Relaxed structures: KO3Cl

One point defect at a time was put into KO3Cl: O vacancy; Cl vacancy. The perfect cell has 45 atoms. Its lattice was held, and the atoms relaxed.

A neutral O vacancy in KO3Cl (R3m), 45-atom cell, relaxed in r2SCAN:
44
Lattice="-8.6135 4.973 0 0 9.946 0 -2.8712 4.973 -8.5046" pbc="T T T"
Cl -8.58 8.263 -7.181
Cl -2.882 8.265 -7.212
Cl -5.765 13.255 -7.186
O -4.081 8.972 -6.663
O -5.781 11.855 -6.667
O -8.555 16.8 -6.68
O -2.891 6.894 -6.611
O -9.804 8.898 -6.595
O -7.406 8.954 -6.564
O -10.296 13.935 -6.649
O -4.54 13.904 -6.616
O -6.937 13.952 -6.573
K -2.871 11.544 -6.121
K -8.695 11.552 -5.802
K -5.66 6.586 -5.748
Cl -5.695 10.01 -4.372
Cl -8.664 14.97 -4.376
Cl -2.862 4.829 -4.286
O -4.489 10.748 -3.894
O -9.875 15.703 -3.901
O -6.883 10.695 -3.768
O -8.714 13.607 -3.755
O -7.482 15.659 -3.764
O -1.581 5.501 -3.67
O -5.641 8.649 -3.746
O -4.145 5.476 -3.648
K -2.865 8.187 -3.084
K -8.5 8.356 -3.058
K -5.866 13.323 -3.044
Cl -2.866 11.655 -1.633
Cl -5.751 6.633 -1.502
Cl -8.613 11.611 -1.485
O -1.667 2.412 -1.078
O -4.064 12.357 -1.076
O -4.537 7.312 -0.952
O -6.932 7.376 -0.961
O -2.864 10.28 -1.047
O -5.796 5.272 -0.884
O -1.214 7.304 -0.922
O -8.56 10.243 -0.884
O -7.435 12.353 -0.934
K -2.903 4.979 -0.26
K -5.695 9.937 -0.244
K -8.631 14.932 -0.203

A neutral O vacancy in KO3Cl (R3m), 45-atom cell, relaxed in PBEsol:
44
Lattice="-8.5601 4.9422 0 0 9.8843 0 -2.8534 4.9422 -8.7802" pbc="T T T"
Cl -2.858 8.223 -7.458
Cl -8.536 8.215 -7.414
Cl -5.726 13.164 -7.416
O -2.868 6.843 -6.862
O -4.065 8.931 -6.906
O -5.744 11.758 -6.89
O -4.491 13.816 -6.85
O -10.214 13.865 -6.889
O -8.511 16.686 -6.905
O -9.77 8.855 -6.833
O -7.358 8.915 -6.8
O -6.902 13.871 -6.804
K -2.854 11.47 -6.248
K -5.61 6.54 -5.89
K -8.657 11.481 -5.918
Cl -2.85 4.808 -4.457
Cl -5.655 9.959 -4.519
Cl -8.612 14.895 -4.521
O -4.449 10.711 -4.037
O -9.822 15.643 -4.042
O -5.588 8.588 -3.897
O -6.855 10.636 -3.911
O -8.676 13.524 -3.899
O -7.416 15.576 -3.91
O -4.142 5.435 -3.809
O -1.562 5.454 -3.82
K -2.846 8.13 -3.11
K -8.442 8.314 -3.093
K -5.833 13.248 -3.082
Cl -2.848 11.565 -1.678
Cl -5.709 6.589 -1.555
Cl -8.564 11.533 -1.535
O -1.643 2.392 -1.124
O -2.844 10.185 -1.085
O -4.053 12.272 -1.12
O -1.232 7.249 -0.97
O -6.891 7.342 -1.01
O -4.484 7.261 -1.001
O -7.386 12.289 -0.983
O -5.763 5.218 -0.941
O -8.5 10.157 -0.936
K -2.891 4.933 -0.196
K -5.656 9.872 -0.18
K -8.575 14.831 -0.149

A neutral Cl vacancy in KO3Cl (R3m), 45-atom cell, spin-polarized, relaxed in r2SCAN:
44
Lattice="-8.6135 4.973 0 0 9.946 0 -2.8712 4.973 -8.5046" pbc="T T T"
Cl -8.599 8.241 -7.173
Cl -2.884 8.227 -7.199
Cl -5.761 13.234 -7.161
O -8.576 16.78 -6.665
O -2.891 6.853 -6.603
O -9.817 8.882 -6.582
O -7.419 8.931 -6.565
O -4.082 8.933 -6.646
O -5.778 11.832 -6.64
O -10.297 13.896 -6.638
O -6.941 13.927 -6.558
O -4.544 13.885 -6.581
K -2.88 11.548 -6.07
K -5.628 6.531 -5.755
K -8.741 11.495 -5.783
Cl -5.713 9.963 -4.372
Cl -8.661 14.928 -4.374
O -2.87 4.828 -3.93
O -4.516 10.7 -3.867
O -9.86 15.665 -3.872
O -5.664 8.597 -3.757
O -6.911 10.641 -3.781
O -8.708 13.563 -3.759
O -7.465 15.61 -3.78
O -3.997 5.483 -3.593
O -1.747 5.494 -3.603
K -2.874 8.167 -3.054
K -8.542 8.319 -3.098
K -5.832 13.291 -3.093
Cl -2.872 11.633 -1.612
Cl -5.754 6.609 -1.509
Cl -8.619 11.584 -1.492
O -1.674 2.396 -1.064
O -4.073 12.342 -1.07
O -6.962 7.324 -0.991
O -2.873 10.265 -1.011
O -7.412 12.299 -0.971
O -5.789 5.238 -0.915
O -4.568 7.303 -0.919
O -1.19 7.296 -0.887
O -8.579 10.209 -0.907
K -2.906 4.965 -0.241
K -5.712 9.911 -0.228
K -8.629 14.895 -0.199

A neutral Cl vacancy in KO3Cl (R3m), 45-atom cell, spin-polarized, relaxed in PBEsol:
44
Lattice="-8.5601 4.9422 0 0 9.8843 0 -2.8534 4.9422 -8.7802" pbc="T T T"
Cl -8.546 8.19 -7.415
Cl -2.863 8.193 -7.447
Cl -5.73 13.145 -7.402
O -2.87 6.808 -6.86
O -4.067 8.898 -6.887
O -5.743 11.741 -6.867
O -10.217 13.831 -6.879
O -8.532 16.664 -6.897
O -9.775 8.841 -6.838
O -7.365 8.887 -6.802
O -4.5 13.804 -6.836
O -6.909 13.851 -6.796
K -2.862 11.495 -6.2
K -5.552 6.47 -5.879
K -8.727 11.407 -5.901
Cl -5.677 9.915 -4.523
Cl -8.605 14.853 -4.525
O -2.855 4.775 -4
O -4.487 10.679 -4.018
O -9.797 15.618 -4.023
O -5.603 8.542 -3.906
O -6.894 10.576 -3.929
O -8.678 13.482 -3.906
O -7.39 15.517 -3.929
O -3.985 5.456 -3.73
O -1.728 5.466 -3.737
K -2.856 8.105 -3.084
K -8.472 8.273 -3.122
K -5.812 13.21 -3.12
Cl -2.854 11.543 -1.667
Cl -5.712 6.564 -1.559
Cl -8.572 11.507 -1.541
O -1.65 2.371 -1.114
O -2.854 10.165 -1.069
O -4.061 12.254 -1.119
O -5.752 5.182 -0.969
O -6.922 7.286 -1.033
O -4.515 7.253 -0.967
O -8.521 10.122 -0.961
O -7.366 12.234 -1.015
O -1.211 7.241 -0.936
K -2.895 4.916 -0.166
K -5.67 9.846 -0.168
K -8.576 14.797 -0.155
